Relaxed structures from a DFT study of Si on Cd's site in CdS (F-43m)

They can include metastable forms and reference structures, such as a clean host or a free molecule. Learned potentials proposed many of the starting structures, and made any amorphous part.

A periodic cell (Cd26S27Si, charge +2), relaxed in r2SCAN:
54
Lattice="-8.8163 0 8.8163 0 8.8163 8.8163 -8.8163 8.8163 0" pbc="T T T"
Cd -2.96 2.965 0.059
Cd -5.877 5.881 0.053
Cd -2.947 0.071 2.95
Cd -5.878 2.942 2.94
Cd -2.943 5.882 2.942
Cd -5.878 8.777 2.939
Cd -0.059 2.96 2.955
Cd -8.76 5.869 2.95
S -4.406 4.4 4.409
S -7.354 7.354 4.413
S -10.265 10.269 4.419
Cd -5.857 0.072 5.859
Cd -8.763 2.949 5.871
Cd -2.938 2.943 5.878
Cd -11.752 5.888 5.88
Cd -5.874 5.879 5.875
Cd -0.055 5.878 5.872
Cd -8.812 8.815 5.913
Cd -2.947 8.777 5.87
Cd -5.884 11.758 5.881
S -10.289 7.336 7.344
S -7.341 10.286 7.342
S -7.359 4.407 7.36
S -4.41 7.356 7.356
S -13.213 10.267 7.366
S -10.27 13.212 7.359
Cd -5.859 2.96 8.756
Cd -8.815 5.915 8.816
Cd -2.941 5.877 8.76
Cd -11.72 8.815 8.821
Cd -5.912 8.817 8.812
Cd -8.816 11.724 8.816
Si -8.816 17.628 8.818
S -16.376 10.068 10.07
S -10.07 16.367 10.077
S -10.273 4.41 10.274
S -7.341 7.337 10.291
S -13.222 7.355 10.278
S -10.289 10.285 10.292
S -4.415 10.269 10.269
S -13.218 13.225 10.278
S -7.357 13.212 10.274
Cd -8.818 8.817 11.72
Cd -5.879 5.889 11.751
Cd -11.751 11.757 11.75
S -10.276 7.357 13.222
S -13.227 10.274 13.223
S -7.363 10.268 13.218
S -16.172 13.225 13.227
S -10.276 13.218 13.227
S -13.218 16.17 13.222
S -13.23 13.226 16.172
S -10.072 10.065 16.382
S -16.372 16.373 16.375

A periodic cell (Cd26S27Si), relaxed in r2SCAN:
54
Lattice="-8.8163 0 8.8163 0 8.8163 8.8163 -8.8163 8.8163 0" pbc="T T T"
Cd -2.882 2.907 0.034
Cd -5.899 3.045 2.913
Cd -3.011 0.059 3.006
S -4.403 4.475 4.394
S -7.377 7.377 4.398
S -10.306 10.332 4.424
Cd -5.792 0.044 5.785
Cd -8.776 2.911 5.906
Cd -2.923 3.043 5.887
Cd -5.883 5.936 5.868
Cd -2.873 8.799 5.928
Cd -8.83 8.863 5.877
S -7.346 4.437 7.34
S -10.287 7.356 7.328
S -13.2 10.326 7.313
S -4.41 7.372 7.371
S -7.356 10.31 7.353
S -10.268 13.31 7.358
Cd -5.898 2.933 8.776
Cd -8.81 5.924 8.804
Cd -11.736 8.862 8.782
Cd -5.884 8.863 8.825
Cd -8.814 11.815 8.808
Si -8.774 17.441 8.832
Cd -2.97 5.9 8.87
S -16.304 10.19 10.131
S -13.221 7.378 10.237
S -10.276 4.441 10.277
S -7.33 7.351 10.285
S -10.268 10.307 10.265
S -4.43 10.33 10.304
S -13.244 13.169 10.286
S -7.363 13.316 10.259
S -10.371 16.239 10.35
Cd -8.844 2.927 11.714
Cd -11.747 5.951 11.733
Cd -14.734 8.817 11.7
Cd -8.789 8.856 11.728
Cd -14.701 14.671 11.744
Cd -11.762 11.727 11.767
Cd -8.882 14.724 11.77
S -10.242 7.371 13.212
S -13.208 10.215 13.227
S -7.317 10.322 13.191
S -16.149 13.159 13.188
S -13.21 16.104 13.213
S -10.273 13.164 13.251
Cd -17.568 14.699 14.645
Cd -14.664 11.733 14.676
Cd -11.743 14.667 14.699
S -16.051 16.191 16.033
S -13.173 13.154 16.165
S -10.098 10.139 16.34
Cd -14.656 14.708 17.554

A periodic cell (Cd26S27Si, charge +1, atomic moments summing to 0.5 μB), relaxed in r2SCAN:
54
Lattice="-8.8163 0 8.8163 0 8.8163 8.8163 -8.8163 8.8163 0" pbc="T T T"
Cd -2.935 2.955 0.04
Cd -2.94 0.033 2.938
Cd -5.87 2.966 2.931
Cd -0.036 2.956 2.935
Cd -8.789 5.892 2.932
Cd -5.875 8.792 2.925
S -4.401 4.43 4.401
S -7.357 7.37 4.399
S -10.277 10.285 4.4
Cd -5.861 0.033 5.859
Cd -8.761 2.955 5.866
Cd -2.933 2.966 5.867
Cd -11.745 5.886 5.87
Cd -5.873 5.907 5.869
Cd -8.819 8.839 5.893
Cd -2.927 8.787 5.873
S -7.349 4.423 7.349
S -10.283 7.349 7.333
S -13.216 10.286 7.34
S -7.34 10.294 7.34
S -10.268 13.24 7.349
S -4.4 7.37 7.356
Cd -5.866 2.956 8.763
Cd -14.683 5.889 8.829
Cd -8.809 5.925 8.808
Cd -2.936 5.891 8.786
Si -17.621 8.809 8.811
Cd -11.724 8.838 8.799
Cd -5.897 8.838 8.816
Cd -8.811 11.755 8.807
S -16.368 10.085 10.064
S -10.087 16.37 10.085
S -10.266 4.421 10.268
S -7.332 7.348 10.284
S -13.217 7.369 10.261
S -10.277 10.295 10.277
S -4.402 10.284 10.276
S -13.218 13.219 10.271
S -7.351 13.239 10.267
Cd -11.747 5.903 11.745
Cd -5.87 5.886 11.744
Cd -8.802 8.837 11.72
Cd -11.747 11.76 11.744
S -10.26 7.368 13.217
S -13.214 10.271 13.218
S -7.341 10.285 13.215
S -16.158 13.218 13.214
S -10.27 13.217 13.22
S -13.215 16.159 13.217
Cd -8.829 5.889 14.681
Cd -14.688 11.757 14.688
S -13.211 13.216 16.162
S -16.345 16.368 16.347
S -10.061 10.079 16.374

A periodic cell (Cd63S64Si, charge +2), relaxed in r2SCAN:
128
Lattice="-11.755 0 11.755 0 11.755 11.755 -11.755 11.755 0" pbc="T T T"
Si 0 -0.001 0.001
Cd -2.952 2.954 0.069
Cd -8.817 8.819 0.066
Cd -2.945 0.076 2.946
Cd -5.892 2.95 2.948
Cd -0.069 2.952 2.949
Cd -8.807 5.866 2.948
Cd -2.95 5.894 2.95
Cd -11.688 8.812 2.944
Cd -5.867 8.808 2.95
Cd -8.818 11.697 2.938
S -4.404 4.402 4.405
S -7.349 7.346 4.407
S -10.296 10.297 4.42
S -13.206 13.21 4.423
Cd -8.807 2.95 5.864
Cd -2.947 2.95 5.891
Cd -5.877 5.876 5.878
Cd -14.691 8.822 5.882
Cd -8.806 8.808 5.89
Cd -2.95 8.809 5.865
Cd -11.751 11.754 5.93
Cd -8.819 14.695 5.883
S -10.292 7.342 7.344
S -4.405 7.346 7.349
S -7.343 10.292 7.343
S -16.165 13.216 7.344
S -13.215 16.166 7.344
S -7.349 4.402 7.351
S -13.23 10.278 7.354
S -10.277 13.231 7.354
Cd -8.803 0.076 8.804
Cd -11.688 2.945 8.811
Cd -5.862 2.95 8.808
Cd -14.692 5.886 8.817
Cd -8.806 5.892 8.806
Cd -2.947 5.867 8.807
Cd -17.628 8.822 8.82
Cd -11.749 8.821 8.82
Cd -5.889 8.808 8.806
Cd -0.067 8.817 8.813
Cd -2.943 11.696 8.812
Cd -14.689 11.762 8.82
Cd -8.82 11.751 8.82
Cd -11.76 14.691 8.82
Cd -5.885 14.695 8.817
Cd -8.82 17.632 8.819
S -10.299 4.42 10.299
S -7.342 7.342 10.293
S -13.231 7.352 10.279
S -16.156 10.278 10.28
S -10.285 10.284 10.286
S -4.419 10.299 10.297
S -19.086 13.209 10.303
S -13.223 13.223 10.286
S -7.353 13.231 10.278
S -16.165 16.166 10.294
S -10.278 16.155 10.279
S -13.209 19.088 10.299
Cd -8.804 2.952 11.685
Cd -8.819 8.822 11.749
Cd -2.94 8.816 11.688
Cd -14.69 14.691 11.75
Cd -11.754 5.933 11.754
Cd -14.69 8.821 11.761
Cd -17.579 11.753 11.759
Cd -11.755 11.756 11.755
Cd -5.93 11.755 11.752
Cd -8.82 14.691 11.76
Cd -17.63 17.637 11.766
Cd -11.754 17.581 11.755
S -22.258 13.008 13.006
S -13.007 22.255 13.01
S -13.211 4.422 13.211
S -16.168 7.343 13.218
S -10.278 7.353 13.231
S -19.091 10.298 13.214
S -13.224 10.284 13.225
S -7.353 10.278 13.23
S -16.156 13.23 13.233
S -10.285 13.223 13.224
S -4.422 13.21 13.208
S -19.134 16.13 13.218
S -13.23 16.155 13.232
S -7.343 16.166 13.216
S -16.124 19.139 13.216
S -10.298 19.088 13.212
Cd -8.817 5.887 14.692
Cd -11.761 8.822 14.69
Cd -5.88 8.823 14.69
Cd -14.69 11.751 14.69
Cd -8.82 11.762 14.69
Cd -17.627 14.694 14.692
Cd -11.75 14.691 14.69
Cd -14.691 17.63 14.69
S -19.139 13.216 16.127
S -22.047 16.131 16.129
S -13.216 19.136 16.129
S -16.125 22.049 16.127
S -13.217 7.343 16.167
S -16.167 10.293 16.167
S -10.279 10.278 16.156
S -13.232 13.231 16.157
S -7.343 13.216 16.167
S -16.163 16.164 16.163
S -10.294 16.165 16.167
S -19.1 19.105 16.163
Cd -8.819 8.822 17.627
Cd -17.635 11.769 17.631
Cd -11.758 11.755 17.579
Cd -14.692 14.695 17.627
Cd -23.499 17.638 17.634
Cd -17.633 17.637 17.632
Cd -11.766 17.634 17.633
Cd -17.63 23.502 17.631
S -13.214 10.3 19.09
S -16.129 13.217 19.137
S -10.301 13.21 19.088
S -13.217 16.126 19.139
S -19.103 16.166 19.102
S -22.049 19.14 19.139
S -16.163 19.103 19.102
S -19.135 22.048 19.136
S -16.131 16.131 22.047
S -19.141 19.14 22.05
S -13.008 13.007 22.26
S -22.256 22.258 22.256
Cd -17.637 17.639 23.499

A periodic cell (Cd63S64Si), relaxed in r2SCAN:
128
Lattice="-11.755 0 11.755 0 11.755 11.755 -11.755 11.755 0" pbc="T T T"
Cd -2.892 2.878 0.028
Cd -0.024 2.902 2.913
Cd -5.901 2.977 2.944
Cd -8.842 5.925 2.918
Cd -8.87 11.729 2.885
Cd -3.034 0.025 3.031
S -4.418 4.429 4.416
S -7.359 7.371 4.399
S -10.318 10.291 4.399
S -13.243 13.237 4.429
Cd -11.753 17.601 5.849
Cd -5.876 0.018 5.875
Cd -8.815 2.975 5.859
Cd -2.948 2.976 5.897
Cd -5.884 5.919 5.876
Cd -8.834 8.833 5.872
Cd -11.772 11.763 5.888
Cd -8.821 14.666 5.866
S -7.344 4.428 7.341
S -10.294 7.346 7.344
S -13.236 10.279 7.347
S -7.354 10.287 7.348
S -16.165 13.237 7.348
S -4.404 7.369 7.354
S -10.296 13.22 7.356
S -13.226 16.184 7.367
Cd -8.724 0.014 8.72
Cd -5.864 2.973 8.811
Cd -8.822 5.886 8.816
Cd -2.925 5.92 8.835
Cd -11.76 8.819 8.816
Cd -5.881 8.83 8.826
Cd -14.698 11.762 8.814
Cd -8.823 11.756 8.82
Cd -11.758 14.704 8.821
Cd -5.857 14.661 8.828
Cd -8.798 17.6 8.801
Cd -11.731 2.877 8.863
Cd -2.874 11.716 8.881
S -10.293 4.404 10.291
S -13.226 7.343 10.285
S -7.348 7.343 10.291
S -16.165 10.278 10.275
S -10.289 10.28 10.289
S -4.409 10.286 10.313
S -19.087 13.233 10.267
S -13.226 13.223 10.286
S -7.358 13.219 10.296
S -16.149 16.182 10.287
S -10.292 16.174 10.291
S -13.215 19.152 10.298
Cd -8.847 2.899 11.732
Cd -17.627 11.76 11.739
Cd -5.845 17.596 11.749
Cd -11.756 5.888 11.756
Cd -14.696 8.819 11.751
Cd -8.818 8.818 11.758
Cd -11.757 11.758 11.755
Cd -5.892 11.761 11.77
Cd -14.691 14.703 11.753
Cd -8.824 14.704 11.757
Cd -17.657 17.607 11.762
Cd -11.758 17.658 11.754
Cd -14.718 20.57 11.805
Si -11.725 23.311 11.784
S -22.188 13.11 13.087
S -13.222 4.407 13.222
S -16.167 7.347 13.219
S -10.284 7.341 13.227
S -19.113 10.285 13.194
S -13.222 10.279 13.222
S -7.348 10.276 13.236
S -16.157 13.218 13.214
S -10.286 13.223 13.225
S -4.432 13.235 13.242
S -19.134 16.108 13.215
S -13.221 16.172 13.22
S -7.369 16.186 13.224
S -16.182 19.066 13.238
S -10.303 19.157 13.207
S -13.326 22.099 13.307
Cd -14.698 5.888 14.693
Cd -17.639 8.833 14.679
Cd -11.753 8.817 14.693
Cd -14.692 11.754 14.688
Cd -8.816 11.761 14.696
Cd -17.645 14.666 14.689
Cd -11.755 14.702 14.688
Cd -20.584 17.602 14.682
Cd -14.709 17.602 14.711
Cd -17.649 20.55 14.705
Cd -11.813 20.58 14.702
S -19.136 13.179 16.129
S -22.046 16.109 16.133
S -10.29 16.185 16.145
S -13.221 7.345 16.164
S -16.163 10.287 16.158
S -10.275 10.275 16.163
S -13.215 13.216 16.154
S -7.349 13.237 16.164
S -16.168 16.109 16.177
S -19.108 19.05 16.157
S -13.232 19.069 16.179
S -16.204 21.999 16.206
Cd -14.687 8.83 17.631
Cd -17.629 11.76 17.637
Cd -11.742 11.756 17.622
Cd -17.631 17.602 17.636
Cd -20.563 20.547 17.618
Cd -14.704 20.549 17.65
Cd -14.684 14.661 17.652
Cd -11.766 17.604 17.659
S -13.199 10.28 19.105
S -16.115 13.174 19.15
S -10.27 13.231 19.082
S -19.086 16.107 19.098
S -13.209 16.096 19.146
S -16.15 19.048 19.114
S -22.027 19.05 19.074
S -19.051 21.997 19.053
Cd -23.458 20.555 20.541
Cd -14.678 17.596 20.589
Cd -17.617 20.546 20.563
S -21.936 22.06 21.917
S -19.073 19.053 22.033
S -16.117 16.095 22.055
S -13.05 13.055 22.224
Cd -20.554 20.566 23.448

A periodic cell (Cd26S27Si, charge +1, net moment 1 μB), relaxed in HSE06:
54
Lattice="-8.8163 0 8.8163 0 8.8163 8.8163 -8.8163 8.8163 0" pbc="T T T"
Cd -5.861 5.884 0.029
Cd -2.943 2.963 0.059
Cd -2.945 0.048 2.944
Cd -5.868 2.969 2.934
Cd -0.054 2.964 2.943
Cd -8.771 5.885 2.939
Cd -5.868 8.774 2.931
S -4.401 4.427 4.4
S -7.353 7.368 4.41
S -10.278 10.289 4.411
Cd -5.856 0.047 5.855
Cd -8.742 2.963 5.856
Cd -2.936 2.968 5.865
Cd -11.744 5.89 5.873
Cd -5.868 5.899 5.863
Cd -0.029 5.883 5.858
Cd -8.819 8.838 5.893
Cd -2.933 8.769 5.866
S -7.347 4.433 7.346
S -10.281 7.351 7.336
S -13.206 10.287 7.338
S -7.342 10.293 7.341
S -10.268 13.23 7.347
S -4.412 7.367 7.351
Cd -5.857 2.964 8.745
Cd -8.809 5.926 8.808
Cd -2.942 5.884 8.768
Cd -11.724 8.838 8.799
Cd -5.897 8.837 8.815
Cd -8.811 11.752 8.807
S -16.366 10.09 10.064
S -10.09 16.364 10.089
S -10.269 4.432 10.271
S -13.206 7.366 10.264
S -7.335 7.351 10.282
S -10.276 10.291 10.276
S -4.412 10.287 10.279
S -13.219 13.22 10.27
S -7.348 13.23 10.268
Cd -11.752 5.899 11.75
Cd -5.873 5.889 11.743
Cd -8.802 8.836 11.72
Cd -11.743 11.758 11.741
S -10.263 7.365 13.206
S -13.215 10.271 13.218
S -7.338 10.286 13.205
S -16.162 13.219 13.214
S -10.268 13.219 13.221
S -13.216 16.163 13.217
Cd -14.691 11.758 14.691
S -13.211 13.218 16.165
S -16.343 16.364 16.344
S -10.06 10.085 16.372
Si -17.621 17.622 17.628

A periodic cell (Cd26S27Si, charge +1, net moment 1 μB), relaxed in DD-RSH-CAM:
54
Lattice="-8.8163 0 8.8163 0 8.8163 8.8163 -8.8163 8.8163 0" pbc="T T T"
Cd -5.864 5.888 0.025
Cd -2.939 2.959 0.055
Cd -2.941 0.043 2.94
Cd -5.869 2.968 2.933
Cd -0.05 2.96 2.939
Cd -8.775 5.888 2.936
Cd -5.872 8.778 2.928
S -4.401 4.428 4.4
S -7.353 7.368 4.407
S -10.279 10.289 4.408
Cd -5.86 0.042 5.859
Cd -8.745 2.959 5.86
Cd -2.935 2.968 5.866
Cd -11.745 5.889 5.872
Cd -5.868 5.9 5.864
Cd -0.024 5.887 5.862
Cd -8.819 8.838 5.892
Cd -2.929 8.772 5.87
S -7.346 4.431 7.346
S -10.281 7.351 7.336
S -13.209 10.287 7.337
S -7.341 10.293 7.341
S -10.268 13.233 7.346
S -4.41 7.367 7.351
Cd -5.861 2.96 8.748
Cd -8.809 5.923 8.808
Cd -2.939 5.887 8.773
Cd -11.725 8.837 8.799
Cd -5.895 8.837 8.815
Cd -8.811 11.754 8.807
S -16.371 10.087 10.059
S -10.084 16.37 10.083
S -10.27 4.431 10.271
S -13.209 7.366 10.264
S -7.335 7.351 10.282
S -10.276 10.292 10.276
S -4.41 10.288 10.28
S -13.22 13.22 10.269
S -7.348 13.233 10.268
Cd -11.752 5.899 11.749
Cd -5.873 5.889 11.743
Cd -8.802 8.836 11.722
Cd -11.743 11.758 11.741
S -10.263 7.365 13.208
S -13.214 10.269 13.218
S -7.338 10.286 13.207
S -16.163 13.219 13.214
S -10.267 13.218 13.222
S -13.216 16.165 13.217
Cd -14.691 11.758 14.69
S -13.21 13.218 16.167
S -10.056 10.082 16.377
S -16.349 16.37 16.35
Si -17.621 17.624 17.628

A periodic cell (Cd26S27Si, charge +2), relaxed in HSE06:
54
Lattice="-8.8163 0 8.8163 0 8.8163 8.8163 -8.8163 8.8163 0" pbc="T T T"
Cd -2.966 2.969 0.076
Cd -5.872 5.874 0.071
Cd -5.875 2.948 2.942
Cd -2.948 5.877 2.948
Cd -5.872 8.758 2.946
Cd -2.955 0.086 2.956
Cd -0.076 2.966 2.962
Cd -8.745 5.867 2.953
S -4.407 4.398 4.41
S -7.353 7.352 4.424
S -10.27 10.27 4.428
Cd -5.852 0.088 5.854
Cd -2.94 2.948 5.875
Cd -8.745 2.956 5.863
Cd -11.749 5.891 5.882
Cd -5.869 5.876 5.87
Cd -0.074 5.871 5.866
Cd -8.813 8.815 5.914
Cd -2.952 8.758 5.866
Cd -5.887 11.755 5.884
S -10.286 7.339 7.345
S -7.343 10.283 7.345
S -7.356 4.42 7.357
S -4.421 7.354 7.355
S -13.202 10.271 7.362
S -10.272 13.203 7.36
Cd -5.854 2.965 8.739
Cd -2.947 5.872 8.744
Cd -8.815 5.917 8.816
Cd -11.718 8.815 8.82
Cd -5.913 8.817 8.813
Cd -8.816 11.721 8.817
Si -8.812 17.621 8.817
S -16.38 10.068 10.07
S -10.073 16.37 10.077
S -10.276 4.422 10.276
S -7.343 7.34 10.288
S -13.21 7.354 10.28
S -10.287 10.283 10.29
S -4.426 10.271 10.273
S -13.218 13.224 10.274
S -7.358 13.202 10.276
Cd -5.881 5.892 11.748
Cd -8.818 8.817 11.718
Cd -11.748 11.755 11.747
S -10.279 7.356 13.21
S -13.226 10.271 13.223
S -7.36 10.271 13.207
S -16.172 13.227 13.227
S -10.272 13.22 13.226
S -13.22 16.173 13.224
S -13.23 13.227 16.175
S -10.069 10.064 16.385
S -16.371 16.369 16.372

A periodic cell (Cd26S27Si, charge +1, atomic moments summing to 0.5 μB), relaxed in HSE06:
54
Lattice="-8.8163 0 8.8163 0 8.8163 8.8163 -8.8163 8.8163 0" pbc="T T T"
Cd -5.862 5.886 0.028
Cd -2.942 2.961 0.057
Cd -2.944 0.046 2.942
Cd -5.869 2.969 2.933
Cd -0.052 2.962 2.942
Cd -8.773 5.886 2.938
Cd -5.869 8.776 2.93
S -4.401 4.427 4.4
S -7.354 7.368 4.409
S -10.278 10.288 4.41
Cd -5.858 0.045 5.856
Cd -8.744 2.962 5.857
Cd -2.935 2.968 5.866
Cd -11.744 5.89 5.873
Cd -5.868 5.9 5.864
Cd -0.027 5.885 5.86
Cd -8.819 8.838 5.894
Cd -2.932 8.771 5.867
S -7.347 4.432 7.347
S -10.281 7.351 7.335
S -13.207 10.286 7.338
S -7.341 10.293 7.341
S -10.267 13.231 7.347
S -4.411 7.367 7.353
Cd -5.859 2.963 8.747
Cd -8.809 5.926 8.807
Cd -2.941 5.885 8.77
Cd -11.724 8.838 8.799
Cd -5.897 8.837 8.815
Cd -8.811 11.752 8.807
S -16.369 10.088 10.062
S -10.087 16.366 10.086
S -10.268 4.432 10.27
S -13.207 7.367 10.263
S -7.335 7.351 10.282
S -10.276 10.291 10.276
S -4.412 10.287 10.279
S -13.219 13.22 10.271
S -7.349 13.23 10.267
Cd -11.752 5.899 11.749
Cd -5.874 5.89 11.743
Cd -8.802 8.837 11.72
Cd -11.743 11.758 11.74
S -10.262 7.366 13.206
S -13.214 10.271 13.218
S -7.339 10.285 13.206
S -16.161 13.219 13.214
S -10.269 13.219 13.221
S -13.216 16.163 13.216
Cd -14.691 11.758 14.691
S -13.211 13.218 16.165
S -16.345 16.366 16.347
S -10.058 10.083 16.375
Si -17.621 17.622 17.627

A periodic cell (Cd26S27Si), relaxed in HSE06:
54
Lattice="-8.8163 0 8.8163 0 8.8163 8.8163 -8.8163 8.8163 0" pbc="T T T"
Cd -2.881 2.906 0.029
Cd -5.896 3.046 2.912
Cd -3.018 0.063 3.011
S -4.404 4.472 4.398
S -7.373 7.376 4.392
S -10.304 10.333 4.424
Cd -5.787 0.051 5.779
Cd -8.781 2.907 5.915
Cd -2.922 3.042 5.885
Cd -5.882 5.938 5.866
Cd -8.829 8.86 5.872
S -7.341 4.434 7.337
S -10.287 7.357 7.33
S -13.2 10.331 7.313
S -4.405 7.369 7.365
S -7.354 10.307 7.353
S -10.269 13.311 7.354
Cd -5.902 2.931 8.781
Cd -8.81 5.918 8.804
Cd -11.746 8.859 8.785
Cd -5.879 8.857 8.824
Cd -8.815 11.817 8.806
Si -8.773 17.42 8.841
Cd -2.967 5.904 8.869
S -16.307 10.2 10.133
S -13.225 7.374 10.244
S -10.278 4.439 10.277
S -7.331 7.353 10.285
S -10.267 10.303 10.265
S -4.432 10.332 10.3
S -13.242 13.17 10.282
S -7.362 13.315 10.259
S -10.405 16.23 10.38
Cd -8.841 2.929 11.714
Cd -11.752 5.942 11.736
Cd -14.738 8.826 11.694
Cd -8.792 8.853 11.738
Cd -14.697 14.675 11.741
Cd -11.76 11.732 11.765
Cd -8.883 14.728 11.765
S -10.252 7.366 13.215
S -13.206 10.213 13.227
S -7.318 10.329 13.191
S -16.149 13.161 13.187
S -13.207 16.102 13.212
S -10.268 13.165 13.25
Cd -17.565 14.705 14.647
Cd -11.684 8.807 14.749
Cd -14.666 11.732 14.677
Cd -11.74 14.67 14.697
S -16.025 16.186 16.005
S -13.173 13.155 16.165
S -10.095 10.14 16.348
Cd -14.659 14.714 17.551

A periodic cell (Cd26S27Si, charge +2), relaxed in DD-RSH-CAM:
54
Lattice="-8.8163 0 8.8163 0 8.8163 8.8163 -8.8163 8.8163 0" pbc="T T T"
Cd -2.961 2.964 0.077
Cd -5.877 5.879 0.07
Cd -5.876 2.947 2.942
Cd -8.745 5.872 2.946
Cd -2.947 5.878 2.947
Cd -5.878 8.758 2.939
Cd -2.95 0.084 2.952
Cd -0.077 2.961 2.957
S -4.407 4.399 4.41
S -7.354 7.353 4.421
S -10.27 10.27 4.427
Cd -5.858 0.087 5.859
Cd -8.744 2.95 5.868
Cd -2.94 2.948 5.877
Cd -11.747 5.889 5.882
Cd -5.871 5.877 5.872
Cd -0.072 5.877 5.871
Cd -8.812 8.814 5.91
Cd -2.945 8.757 5.872
Cd -5.886 11.753 5.884
S -10.286 7.34 7.347
S -7.344 10.283 7.346
S -7.357 4.418 7.357
S -4.418 7.354 7.356
S -13.204 10.27 7.362
S -10.271 13.206 7.361
Cd -5.858 2.959 8.739
Cd -2.941 5.877 8.745
Cd -8.814 5.912 8.815
Cd -11.722 8.816 8.822
Cd -5.909 8.816 8.812
Cd -8.817 11.725 8.818
Si -8.813 17.623 8.817
S -16.386 10.065 10.064
S -10.067 16.377 10.07
S -10.275 4.421 10.276
S -7.344 7.341 10.288
S -13.212 7.355 10.279
S -10.287 10.283 10.29
S -4.425 10.27 10.273
S -13.218 13.224 10.271
S -7.358 13.205 10.275
Cd -5.88 5.891 11.746
Cd -8.819 8.818 11.723
Cd -11.748 11.754 11.747
S -10.278 7.357 13.212
S -13.226 10.268 13.223
S -7.361 10.271 13.209
S -16.175 13.227 13.227
S -10.268 13.219 13.225
S -13.221 16.175 13.224
S -13.23 13.227 16.177
S -10.064 10.06 16.392
S -16.378 16.377 16.378

A periodic cell (Cd26S27Si, charge +1, atomic moments summing to 0.5 μB), relaxed in DD-RSH-CAM:
54
Lattice="-8.8163 0 8.8163 0 8.8163 8.8163 -8.8163 8.8163 0" pbc="T T T"
Cd -2.935 2.955 0.054
Cd -2.937 0.04 2.935
Cd -5.872 2.967 2.933
Cd -0.048 2.956 2.934
Cd -8.776 5.891 2.932
Cd -5.874 8.778 2.924
S -4.402 4.426 4.401
S -7.355 7.369 4.407
S -10.278 10.288 4.407
Cd -5.865 0.04 5.863
Cd -8.745 2.955 5.863
Cd -2.934 2.966 5.869
Cd -11.744 5.89 5.873
Cd -5.871 5.899 5.867
Cd -8.819 8.839 5.891
Cd -2.925 8.772 5.872
S -7.348 4.428 7.348
S -10.281 7.353 7.337
S -13.212 10.286 7.337
S -7.341 10.293 7.341
S -10.266 13.234 7.348
S -4.41 7.368 7.353
Cd -5.864 2.956 8.749
Cd -14.685 5.894 8.839
Cd -8.807 5.92 8.806
Cd -2.935 5.891 8.774
Si -17.622 8.809 8.812
Cd -11.729 8.84 8.798
Cd -5.894 8.837 8.815
Cd -8.812 11.753 8.807
S -16.373 10.085 10.058
S -10.081 16.372 10.08
S -10.268 4.43 10.269
S -13.209 7.368 10.262
S -7.336 7.352 10.282
S -10.276 10.291 10.276
S -4.409 10.287 10.279
S -13.22 13.219 10.269
S -7.351 13.234 10.265
Cd -11.751 5.899 11.749
Cd -5.873 5.889 11.743
Cd -8.801 8.839 11.725
Cd -11.743 11.758 11.741
S -10.261 7.367 13.208
S -13.214 10.268 13.218
S -7.338 10.285 13.21
S -16.164 13.219 13.213
S -10.267 13.218 13.222
S -13.216 16.166 13.217
Cd -8.838 5.893 14.682
Cd -14.691 11.758 14.69
S -13.21 13.218 16.168
S -10.054 10.08 16.379
S -16.352 16.374 16.353

A periodic cell (Cd26S27Si), relaxed in DD-RSH-CAM:
54
Lattice="-8.8163 0 8.8163 0 8.8163 8.8163 -8.8163 8.8163 0" pbc="T T T"
Cd -2.88 2.905 0.028
Cd -5.895 3.047 2.911
Cd -3.02 0.066 3.012
S -4.406 4.472 4.4
S -7.374 7.377 4.392
S -10.304 10.334 4.423
Cd -5.784 0.051 5.775
Cd -8.783 2.901 5.918
Cd -2.92 3.042 5.885
Cd -5.887 5.936 5.871
Cd -8.831 8.86 5.872
S -7.343 4.427 7.338
S -10.287 7.357 7.332
S -13.201 10.334 7.311
S -4.405 7.37 7.366
S -7.355 10.307 7.354
S -10.269 13.314 7.355
Cd -5.907 2.924 8.782
Cd -8.808 5.911 8.802
Cd -11.749 8.862 8.783
Cd -5.878 8.857 8.825
Cd -8.815 11.818 8.805
Si -8.772 17.421 8.839
Cd -11.78 14.725 8.875
S -16.311 10.192 10.13
S -13.225 7.375 10.244
S -10.275 4.436 10.276
S -7.333 7.353 10.284
S -10.266 10.304 10.264
S -4.431 10.334 10.3
S -13.243 13.169 10.279
S -7.363 13.316 10.258
S -10.399 16.243 10.375
Cd -8.839 2.925 11.71
Cd -11.751 5.938 11.734
Cd -5.881 5.858 11.74
Cd -14.736 8.827 11.696
Cd -8.79 8.856 11.742
Cd -11.758 11.734 11.763
Cd -8.887 14.732 11.762
S -10.251 7.365 13.215
S -13.204 10.216 13.228
S -7.316 10.332 13.192
S -16.151 13.16 13.186
S -13.206 16.099 13.211
S -10.266 13.164 13.251
Cd -17.561 14.708 14.649
Cd -11.684 8.806 14.747
Cd -14.668 11.734 14.679
Cd -11.739 14.668 14.697
S -16.028 16.195 16.008
S -13.173 13.155 16.167
S -10.093 10.131 16.353
Cd -14.663 14.716 17.549
